Crystal record: SnBiSbTe4 (P2)

This crystal was derived from GeBiSbTe4 (P2; itself made from GeSb2Te4 by substitution) by replacing Ge by Sn.

The geometry is from PBE (420 eV cutoff) under symmetry constraints. Values from the machine-learned potential PET-OMat-S follow a separate relaxation.

Computing times, on virtual CPUs of a shared Intel Xeon (Granite Rapids) server
Method | k-points | One run
PBE | 4×3×4 | 4.7 min on 2 CPUs
r2SCAN | 4×3×4 | 2 min on 4 CPUs
PET-OMat-S | n/a | under 1 s on 1 CPU
One run is the wall time to compute the 14-atom cell from scratch, at fixed geometry with those k-points, plus any analysis of its bands, orbitals and charges, which differs between methods.

A machine-learned potential finds that this structure, once disturbed, distorts and gains at least 7 meV per atom. Spin-orbit coupling is left out of the properties listed below, though the crystal holds Bi and Te.

data_SnBiSbTe4
_symmetry_space_group_name_H-M 'P2'
_symmetry_Int_Tables_number 3
_cell_length_a 7.612
_cell_length_b 9.188
_cell_length_c 7.627
_cell_angle_alpha 90
_cell_angle_beta 109.35
_cell_angle_gamma 90
loop_
_atom_site_label
_atom_site_fract_x
_atom_site_fract_y
_atom_site_fract_z
Sn1 0 0.9863 0
Sn2 0.5 0.4882 0.5
Sb1 0 0.469 0
Sb2 0 0.2227 0.5
Te1 0.2399 0.7519 0.2512
Te2 0.7315 0.0383 0.2347
Te3 0.2495 0.257 0.2481
Te4 0.226 0.525 0.7335
Bi1 0.5 0.9703 0.5
Bi2 0.5 0.719 0

Sn has 6 Te at 3.05 to 3.32 Å; Bi has 6 Te at 2.97 to 3.58 Å; Sb has 6 Te at 2.90 to 3.44 Å.

At 0 K, PET-OMat-S finds it unstable, with imaginary vibration at the zone centre (down to 57i cm⁻¹).

Method | Band gap (eV) | Formation energy (eV/atom) | Volume per atom (Å³)
PBE | 0.02 | −0.122 | 35.95
PET-OMat-S | n/a | −0.128 | 36.26

The PBE gap is so narrow that the bands may be crossed or inverted.

A sample of this composition has been made, with a cell that fits R-3m (Gurbanov et al., 2021).